Relaxed structures: Li3MoO3F3

Hydrostatic pressure was applied to Li3MoO3F3. The atoms and the lattice relaxed at each pressure.

Li3MoO3F3 (R3), relaxed in r2SCAN+D3(BJ)-ATM:
{"group": "R3", "cell": {"a": 5.018, "c": 13.804}, "sites": [["F", "9b", 0.0035, 0.7068, 0.3874], ["Li", "3a", 0, 0, 0.4923], ["Li", "3a", 0, 0, 0.7871], ["Li", "3a", 0, 0, 0.9984], ["Mo", "3a", 0, 0, 0.2768], ["O", "9b", 0.0276, 0.339, 0.8919]]}

Li3MoO3F3 (R3), at 1.5 GPa, relaxed in r2SCAN:
{"group": "R3", "cell": {"a": 5.005, "c": 13.766}, "sites": [["F", "9b", 0.0396, 0.6701, 0.2792], ["Li", "3a", 0, 0, 0.0017], ["Li", "3a", 0, 0, 0.2127], ["Li", "3a", 0, 0, 0.5077], ["Mo", "3a", 0, 0, 0.7233], ["O", "9b", 0.0049, 0.3601, 0.4416]]}

Li3MoO3F3 (R3), at 1.5 GPa, relaxed in PBEsol:
{"group": "R3", "cell": {"a": 5.013, "c": 13.758}, "sites": [["F", "9b", 0.0039, 0.7076, 0.3872], ["Li", "3a", 0, 0, 0.4932], ["Li", "3a", 0, 0, 0.7877], ["Li", "3a", 0, 0, 0.9977], ["Mo", "3a", 0, 0, 0.2773], ["O", "9b", 0.0279, 0.338, 0.8916]]}

Li3MoO3F3 (R3), at 3 GPa, relaxed in r2SCAN:
{"group": "R3", "cell": {"a": 4.973, "c": 13.677}, "sites": [["F", "9b", 0.0382, 0.6699, 0.2789], ["Li", "3a", 0, 0, 0.0021], ["Li", "3a", 0, 0, 0.2122], ["Li", "3a", 0, 0, 0.5078], ["Mo", "3a", 0, 0, 0.7234], ["O", "9b", 0.003, 0.3581, 0.4418]]}

Li3MoO3F3 (R3), at 3 GPa, relaxed in PBEsol:
{"group": "R3", "cell": {"a": 4.979, "c": 13.666}, "sites": [["F", "9b", 0.0395, 0.6704, 0.2791], ["Li", "3a", 0, 0, 0.0025], ["Li", "3a", 0, 0, 0.2119], ["Li", "3a", 0, 0, 0.507], ["Mo", "3a", 0, 0, 0.7228], ["O", "9b", 0.0027, 0.359, 0.442]]}

Li3MoO3F3 (R3), at 4.5 GPa, relaxed in r2SCAN:
{"group": "R3", "cell": {"a": 4.944, "c": 13.598}, "sites": [["F", "9b", 0.0031, 0.7036, 0.3881], ["Li", "3a", 0, 0, 0.492], ["Li", "3a", 0, 0, 0.7882], ["Li", "3a", 0, 0, 0.9975], ["Mo", "3a", 0, 0, 0.2766], ["O", "9b", 0.0229, 0.3347, 0.8913]]}

Li3MoO3F3 (R3), at 4.5 GPa, relaxed in PBEsol:
{"group": "R3", "cell": {"a": 4.948, "c": 13.583}, "sites": [["F", "9b", 0.0382, 0.6702, 0.2788], ["Li", "3a", 0, 0, 0.0029], ["Li", "3a", 0, 0, 0.2115], ["Li", "3a", 0, 0, 0.5072], ["Mo", "3a", 0, 0, 0.7229], ["O", "9b", 0.001, 0.357, 0.4422]]}

Li3MoO3F3 (R3), at 6 GPa, relaxed in r2SCAN:
{"group": "R3", "cell": {"a": 4.917, "c": 13.525}, "sites": [["F", "9b", 0.0358, 0.6695, 0.2783], ["Li", "3a", 0, 0, 0.0029], ["Li", "3a", 0, 0, 0.2114], ["Li", "3a", 0, 0, 0.5082], ["Mo", "3a", 0, 0, 0.7235], ["O", "9b", 0.0212, 0.3335, 0.7755]]}

Li3MoO3F3 (R3), at 6 GPa, relaxed in PBEsol:
{"group": "R3", "cell": {"a": 4.921, "c": 13.506}, "sites": [["F", "9b", 0.0369, 0.67, 0.2785], ["Li", "3a", 0, 0, 0.0032], ["Li", "3a", 0, 0, 0.2112], ["Li", "3a", 0, 0, 0.5074], ["Mo", "3a", 0, 0, 0.723], ["O", "9b", 0.0224, 0.3339, 0.7757]]}

Li3MoO3F3 (R3), at 6 GPa, relaxed in r2SCAN+D3(BJ)-ATM:
{"group": "R3", "cell": {"a": 4.9, "c": 13.48}, "sites": [["F", "9b", 0.035, 0.6694, 0.2782], ["Li", "3a", 0, 0, 0.0031], ["Li", "3a", 0, 0, 0.2112], ["Li", "3a", 0, 0, 0.5084], ["Mo", "3a", 0, 0, 0.7235], ["O", "9b", 0.021, 0.3344, 0.7756]]}
